Crystal record: Li3InGa (R3m)

The starting structure is that of Li3In2 (R-3m), with half of the In replaced by Ga in one ordered arrangement.

How was it computed?
We optimised the atoms and lattice with plane-wave PBEsol in GPAW, keeping the symmetry. For comparison we relaxed it with the machine-learned potential PET-OMAD-S.

Computing times, on virtual CPUs of a shared server
Method | k-points | One run
PBEsol (GPAW) | 10×10×10 | 84 s on 2 CPUs
PET-OMAD-S | n/a | under 1 s on 1 CPU
One run is the wall time to compute the 5-atom cell from scratch, at fixed geometry with those k-points, plus any analysis of its bands, orbitals and charges, which differs between methods.

The density of states is a broadened average over interpolated bands, and can be 20% or more from the value at the Fermi level itself.

What does the calculation predict?
Property | PBEsol | PET-OMAD-S
Formation energy (eV/atom) | −0.325 | −0.325
Volume per atom (Å³) | 16.71 | 16.58
Bulk modulus (GPa) | n/a | 35
Density of states at E_F (states/eV per atom) | 0.20 | n/a
Highest phonon at Γ (cm⁻¹) | 373 | 368

It has no band gap in PBEsol, and the states at the Fermi level are mainly Ga p, In p and Li p.

What is known of its stability?
At 0 K, PBEsol finds no imaginary vibration at the zone centre.

Where are the atoms?
The crystal is trigonal (R3m). Its primitive cell in extended XYZ format, in Å:
5
Lattice="2.2625 1.3062 4.7132 -2.2625 1.3062 4.7132 0 -2.6125 4.7132" pbc="T T T"
Li 0 0 5.64
Li 0 0 8.38
Li 0 0 0.052
Ga 0 0 2.908
In 0 0 11.299